Relaxed structures: Ga2NAs

In Ga2NAs, a fraction x of the N atoms was replaced by P. Every composition used one cell of 8 atoms with 2 of these sites, and the atoms and the lattice relaxed.

Ga2NAs (Pmc21), relaxed in GAM (VASP):
{"group": "Pmc2_1", "cell": {"a": 3.682, "b": 6.421, "c": 6.008}, "sites": [["As", "2a", 0, 0.3302, 0.6246], ["Ga", "2a", 0, 0.2887, 0.0337], ["Ga", "2b", 0.5, 0.1321, 0.4655], ["N", "2b", 0.5, 0.1463, 0.1261]]}

Ga2NAs (Pmc21), relaxed in HSE06 (our DFT code):
{"group": "Pmc2_1", "cell": {"a": 3.584, "b": 6.233, "c": 5.865}, "sites": [["As", "2a", 0, 0.33, 0.6262], ["Ga", "2a", 0, 0.2865, 0.0372], ["Ga", "2b", 0.5, 0.1299, 0.4618], ["N", "2b", 0.5, 0.1477, 0.1248]]}

Ga4PNAs2 (Pm), relaxed in r2SCAN (our DFT code):
{"group": "Pm", "cell": {"a": 6.165, "b": 3.756, "c": 6.52, "beta": 90.38}, "sites": [["As", "1a", 0.3701, 0, 0.665], ["As", "1a", 0.8798, 0, 0.3196], ["Ga", "1a", 0.4789, 0, 0.2931], ["Ga", "1a", 0.9786, 0, 0.6737], ["Ga", "1b", 0.0566, 0.5, 0.1613], ["Ga", "1b", 0.4888, 0.5, 0.8755], ["N", "1b", 0.3777, 0.5, 0.1621], ["P", "1b", 0.8695, 0.5, 0.8497]]}

Ga4PNAs2 (Pm), relaxed in PBEsol (our DFT code):
{"group": "Pm", "cell": {"a": 6.153, "b": 3.745, "c": 6.515, "beta": 90.47}, "sites": [["As", "1a", 0.3704, 0, 0.6641], ["As", "1a", 0.8794, 0, 0.3189], ["Ga", "1a", 0.4778, 0, 0.2915], ["Ga", "1a", 0.9777, 0, 0.6735], ["Ga", "1b", 0.0581, 0.5, 0.1616], ["Ga", "1b", 0.4886, 0.5, 0.8765], ["N", "1b", 0.3787, 0.5, 0.1628], ["P", "1b", 0.8693, 0.5, 0.851]]}

Ga4PNAs2 (Pm), relaxed in GAM (VASP):
{"group": "Pm", "cell": {"a": 6.307, "b": 3.854, "c": 6.682, "beta": 90.2}, "sites": [["As", "1a", 0.3694, 0, 0.6671], ["As", "1a", 0.8814, 0, 0.3215], ["Ga", "1a", 0.4793, 0, 0.2957], ["Ga", "1a", 0.9783, 0, 0.6767], ["Ga", "1b", 0.0534, 0.5, 0.1586], ["Ga", "1b", 0.4924, 0.5, 0.8732], ["N", "1b", 0.3758, 0.5, 0.1582], ["P", "1b", 0.8699, 0.5, 0.8489]]}

Ga4PNAs2 (Pm), relaxed in HSE06 (our DFT code):
{"group": "Pm", "cell": {"a": 6.171, "b": 3.761, "c": 6.531, "beta": 90.41}, "sites": [["As", "1a", 0.3701, 0, 0.6648], ["As", "1a", 0.8798, 0, 0.3191], ["Ga", "1a", 0.4787, 0, 0.2928], ["Ga", "1a", 0.9779, 0, 0.6736], ["Ga", "1b", 0.0577, 0.5, 0.1613], ["Ga", "1b", 0.4883, 0.5, 0.876], ["N", "1b", 0.3781, 0.5, 0.1621], ["P", "1b", 0.8694, 0.5, 0.8501]]}

Ga2PAs (Pmc21), relaxed in r2SCAN (our DFT code):
{"group": "Pmc2_1", "cell": {"a": 3.915, "b": 6.785, "c": 6.46}, "sites": [["As", "2a", 0, 0.3319, 0.6258], ["Ga", "2a", 0, 0.3262, 0.0056], ["Ga", "2b", 0.5, 0.1599, 0.4932], ["P", "2b", 0.5, 0.1645, 0.1255]]}
